Relaxed structures: MgZnO2

The amount of La in strained MgZnO2 was varied, by putting it in place of one Mg atom in cells of 36 and 16 atoms. In each cell the atoms and the lattice normal to the strained plane relaxed.

MgZnO2 (Cm), under -2% of biaxial strain in the (10-10) plane ({211} on the underlying cubic axes), relaxed in PBE (VASP):
{"group": "Cm", "cell": {"a": 5.776, "b": 3.205, "c": 5.586, "beta": 111.56}, "sites": [["Mg", "2a", 0.4964, 0.5, 0.9938], ["O", "2a", 0.1261, 0, 0.3736], ["O", "2a", 0.1291, 0.5, 0.8824], ["Zn", "2a", 0.4984, 0, 0.5002]]}

MgZnO2 (Cm), under -2% of biaxial strain in the (10-10) plane ({211} on the underlying cubic axes), relaxed in PBE+D3 (SIESTA):
{"group": "Cm", "cell": {"a": 5.766, "b": 3.205, "c": 5.586, "beta": 111.56}, "sites": [["Mg", "2a", 0.4966, 0.5, 0.9936], ["O", "2a", 0.1264, 0, 0.3752], ["O", "2a", 0.1287, 0.5, 0.8812], ["Zn", "2a", 0.4983, 0, 0.5]]}

La substituting for Mg in MgZnO2 (Cm), under -2% of biaxial strain in the (10-10) plane ({211} on the underlying cubic axes), 11.1% La, relaxed in PBE (VASP):
36
Lattice="4.8076 -5.1774 0.8862 -4.8076 -5.1774 0.8862 0 -5.3523 -8.0601" pbc="T T T"
Mg -1.517 -10.517 -7.171
Mg 1.517 -10.517 -7.171
O 0 -9.942 -6.101
Zn 0 -7.97 -6.058
O -3.015 -9.837 -6.038
O 3.015 -9.837 -6.038
Zn -1.652 -12.99 -5.212
Zn 1.652 -12.99 -5.212
O -1.568 -7.19 -5.091
O 1.568 -7.19 -5.091
O 0 -12.438 -4.208
Mg 0 -10.449 -4.185
Mg -3.192 -10.399 -4.132
Mg 3.192 -10.399 -4.132
O 0 -4.644 -4.034
O -1.591 -9.826 -3.188
O 1.591 -9.826 -3.188
Zn -1.591 -7.834 -3.165
Zn 1.591 -7.834 -3.165
Zn 0 -13.008 -2.262
O 0 -7.122 -2.179
O -3.2 -7.204 -2.107
O 3.2 -7.204 -2.107
Mg 0 -5.162 -2.103
Mg -1.643 -10.408 -1.32
Mg 1.643 -10.408 -1.32
O -1.64 -4.679 -1.052
O 1.64 -4.679 -1.052
O 0 -9.698 -0.488
Zn 0 -7.688 -0.287
Zn -3.137 -7.869 -0.205
Zn 3.137 -7.869 -0.205
O 0 -2.212 -0.017
O -1.589 -7.157 0.872
O 1.589 -7.157 0.872
La 0 -10.296 1.695

La substituting for Mg in MgZnO2 (Cm), under -2% of biaxial strain in the (10-10) plane ({211} on the underlying cubic axes), 11.1% La, relaxed in PBE+D3 (SIESTA):
36
Lattice="4.8076 -5.1753 0.8725 -4.8076 -5.1753 0.8725 0 -5.3711 -8.0581" pbc="T T T"
Mg -1.516 -10.534 -7.183
Mg 1.516 -10.534 -7.183
O 0 -9.957 -6.108
O -3.015 -9.839 -6.055
O 3.015 -9.839 -6.055
Zn 0 -7.992 -6.065
Zn -1.651 -12.998 -5.232
Zn 1.651 -12.998 -5.232
O -1.565 -7.206 -5.104
O 1.565 -7.206 -5.104
O 0 -12.461 -4.227
Mg 0 -10.466 -4.196
Mg -3.192 -10.404 -4.149
Mg 3.192 -10.404 -4.149
O 0 -4.644 -4.039
O -1.589 -9.823 -3.207
O 1.589 -9.823 -3.207
Zn -1.589 -7.838 -3.178
Zn 1.589 -7.838 -3.178
Zn 0 -13.012 -2.283
O 0 -7.127 -2.197
O -3.2 -7.22 -2.12
O 3.2 -7.22 -2.12
Mg 0 -5.156 -2.111
Mg -1.645 -10.414 -1.342
Mg 1.645 -10.414 -1.342
O -1.642 -4.679 -1.061
O 1.642 -4.679 -1.061
O 0 -9.686 -0.51
Zn 0 -7.68 -0.304
Zn -3.129 -7.872 -0.219
Zn 3.129 -7.872 -0.219
O 0 -2.234 -0.023
O -1.587 -7.163 0.854
O 1.587 -7.163 0.854
La 0 -10.304 1.669

La substituting for Mg in MgZnO2 (Cm), under -2% of biaxial strain in the (10-10) plane ({211} on the underlying cubic axes), 25% La, relaxed in PBE (VASP):
16
Lattice="0 5.067 -3.995 6.4101 0 0 3.2051 -5.2628 -2.2715" pbc="T T T"
Mg 6.41 -0.282 -6.163
Zn 1.583 2.516 -5.065
Zn 4.827 2.516 -5.065
O 4.942 0.467 -5.042
O 7.878 0.467 -5.042
O 6.41 3.271 -4.152
O 3.205 2.992 -3.925
O 4.745 -2.213 -3.16
O 8.075 -2.213 -3.16
Mg 4.767 -0.18 -3.16
Mg 8.053 -0.18 -3.16
La 3.205 -4.731 -2.472
O 6.41 0.655 -2.455
Zn 6.41 2.713 -2.248
O 3.205 0.365 -1.928
Zn 3.205 2.405 -1.924

La substituting for Mg in MgZnO2 (Cm), under -2% of biaxial strain in the (10-10) plane ({211} on the underlying cubic axes), 25% La, relaxed in r2SCAN+rVV10 (VASP):
16
Lattice="0 5.0966 -3.9273 6.4101 0 0 3.2051 -5.2459 -2.1726" pbc="T T T"
Mg 6.41 -0.209 -6.02
Zn 1.593 2.545 -4.974
Zn 4.818 2.545 -4.974
O 4.961 0.535 -4.914
O 7.859 0.535 -4.914
O 6.41 3.204 -4.039
O 3.205 3.057 -3.873
O 4.764 -2.152 -3.068
O 8.056 -2.152 -3.068
Mg 4.771 -0.141 -3.072
Mg 8.049 -0.141 -3.072
O 6.41 0.672 -2.378
La 3.205 -4.853 -2.329
Zn 6.41 2.681 -2.144
O 3.205 0.425 -1.904
Zn 3.205 2.449 -1.911

La substituting for Mg in MgZnO2 (Cm), under -2% of biaxial strain in the (10-10) plane ({211} on the underlying cubic axes), 25% La, relaxed in PBE+D3 (SIESTA):
16
Lattice="0 5.0442 -3.9539 6.4101 0 0 3.2051 -5.2758 -2.2948" pbc="T T T"
Mg 6.41 -0.377 -6.124
O 4.946 0.43 -5.027
O 7.875 0.43 -5.027
Zn 1.554 2.476 -5.008
Zn 4.856 2.476 -5.008
O 6.41 3.336 -4.163
O 3.205 2.899 -3.885
O 4.739 -2.264 -3.159
O 8.081 -2.264 -3.159
Mg 4.766 -0.215 -3.14
Mg 8.054 -0.215 -3.14
La 3.205 -4.627 -2.519
O 6.41 0.701 -2.487
Zn 6.41 2.774 -2.269
O 3.205 0.321 -1.898
Zn 3.205 2.354 -1.883
